Relaxed structures: Co2Pt2Ni3

The amount of Ag in Co2Pt2Ni3 was varied, by putting it in place of one Ni atom (site 2 of 3) in cells of 28 and 14 atoms. In each cell the atoms and the lattice relaxed.

Ag substituting for Ni (site 2 of 3) in Co2Pt2Ni3 (R3m), 8.33% Ag, spin-polarized, relaxed in r2SCAN:
{"group": "R3m", "cell": {"a": 5.257, "c": 43.941}, "sites": [["Ag", "3a", 0, 0, 0.8532], ["Co", "3a", 0, 0, 0.1434], ["Co", "3a", 0, 0, 0.9979], ["Co", "9b", 0.025, 0.5125, 0.1412], ["Co", "9b", 0.1674, 0.3347, 0.3317], ["Ni", "3a", 0, 0, 0.2887], ["Ni", "3a", 0, 0, 0.4299], ["Ni", "9b", 0.003, 0.5015, 0.2882], ["Ni", "9b", 0.1671, 0.3341, 0.1874], ["Ni", "9b", 0.1681, 0.3363, 0.765], ["Pt", "3a", 0, 0, 0.571], ["Pt", "3a", 0, 0, 0.715], ["Pt", "9b", 0.0005, 0.5002, 0.7145], ["Pt", "9b", 0.1676, 0.3353, 0.9056]]}

Ag substituting for Ni (site 2 of 3) in Co2Pt2Ni3 (R3m), 8.33% Ag, spin-polarized, relaxed in PBEsol:
{"group": "R3m", "cell": {"a": 5.235, "c": 43.44}, "sites": [["Ag", "3a", 0, 0, 0.1469], ["Co", "3a", 0, 0, 0.0019], ["Co", "3a", 0, 0, 0.857], ["Co", "9b", 0.0021, 0.5011, 0.0016], ["Co", "9b", 0.1786, 0.3571, 0.1922], ["Ni", "3a", 0, 0, 0.5698], ["Ni", "3a", 0, 0, 0.7113], ["Ni", "9b", 0.0005, 0.5002, 0.5683], ["Ni", "9b", 0.1667, 0.3335, 0.4794], ["Ni", "9b", 0.1675, 0.335, 0.045], ["Pt", "3a", 0, 0, 0.285], ["Pt", "3a", 0, 0, 0.4291], ["Pt", "9b", 0.0019, 0.501, 0.4277], ["Pt", "9b", 0.1669, 0.3338, 0.6188]]}

Ag substituting for Ni (site 2 of 3) in Co2Pt2Ni3 (R3m), 16.7% Ag, spin-polarized, relaxed in r2SCAN:
14
Lattice="-2.6392 0 0 1.3196 -2.2856 0 1.3196 -0.7619 29.6173" pbc="T T T"
Ni 0 -1.524 1.769
Pt -1.32 -0.762 3.951
Ag 1.32 -2.286 6.477
Co 0 -1.524 8.784
Ni -1.32 -0.762 10.689
Pt 1.32 -2.286 12.876
Co 0 -1.524 15.043
Ni -1.32 -0.762 16.946
Pt 1.32 -2.286 19.126
Ni 0 -1.524 21.305
Co -1.32 -0.762 23.214
Ni 1.32 -2.286 25.139
Pt 0 -1.524 27.322
Co -1.32 -0.762 29.49

Ag substituting for Ni (site 2 of 3) in Co2Pt2Ni3 (R3m), 16.7% Ag, spin-polarized, relaxed in PBEsol:
14
Lattice="-2.6269 0 0 1.3135 -2.275 0 1.3135 -0.7583 29.2687" pbc="T T T"
Ni 0 -1.517 1.768
Pt -1.313 -0.758 3.93
Ag 1.313 -2.275 6.41
Co 0 -1.517 8.676
Ni -1.313 -0.758 10.534
Pt 1.313 -2.275 12.703
Co 0 -1.517 14.851
Ni -1.313 -0.758 16.727
Pt 1.313 -2.275 18.89
Ni 0 -1.517 21.051
Co -1.313 -0.758 22.945
Ni 1.313 -2.275 24.852
Pt 0 -1.517 27.015
Co -1.313 -0.758 29.163
